Trigonal AgCo7O8 from first principles

AgCo7O8 was modelled from LiCo7O8 (Fm-3m) by replacing Li by Ag.

Method
We optimised the atoms and lattice with plane-wave PBE in Quantum ESPRESSO, keeping the symmetry. We then ran PBE+U (VASP; U = 3.32 eV on Co d, U = 5.2 eV on Cu d) on the result.

Computing times, on virtual CPUs of a shared server
Method | k-points | One run
PBE (Quantum ESPRESSO) | 7×7×7 | 8.2 min on 16 CPUs
PBE+U (VASP) | 7×7×7 | not given
One run is the wall time to compute the 16-atom cell from scratch, at fixed geometry with those k-points, plus any analysis of its bands, orbitals and charges, which differs between methods.

Bulk AgCo7O8 was computed with one antiparallel order, which can lower its symmetry. At its relaxed geometry under PBE, the parallel order ends about 170 meV per magnetic atom higher, and no other order was tried.

Structure
data_AgCo7O8
_symmetry_space_group_name_H-M 'R-3m'
_symmetry_Int_Tables_number 166
_cell_length_a 5.832
_cell_length_b 5.832
_cell_length_c 15.838
_cell_angle_alpha 90
_cell_angle_beta 90
_cell_angle_gamma 120
loop_
_atom_site_label
_atom_site_fract_x
_atom_site_fract_y
_atom_site_fract_z
Ag1 0 0 0.5
O1 0 0 0.243
O2 0.152 0.304 0.071
Co1 0 0.5 0.5
Co2 0 0.5 0
Co3 0 0 0

Co has 6 O at 1.90 to 2.21 Å; Ag has 6 O at 2.38 Å.

Stability
The machine-learned potential PET-OMat-S relaxes the crystal into a higher symmetry, or very nearly so.

Properties
Property | Method and value
Band gap (eV) | PBE gives 0.00, PBE+U gives 1.75
Formation energy (eV/atom) | PBE gives −0.542
Spin moment per atom (μB) | PBE gives 0.02, PBE+U gives 0.00
Volume per atom (Å³) | PBE gives 9.72
Harmonic-mean electron mass (m_e) | PBE+U gives 0.764

It has no band gap in PBE.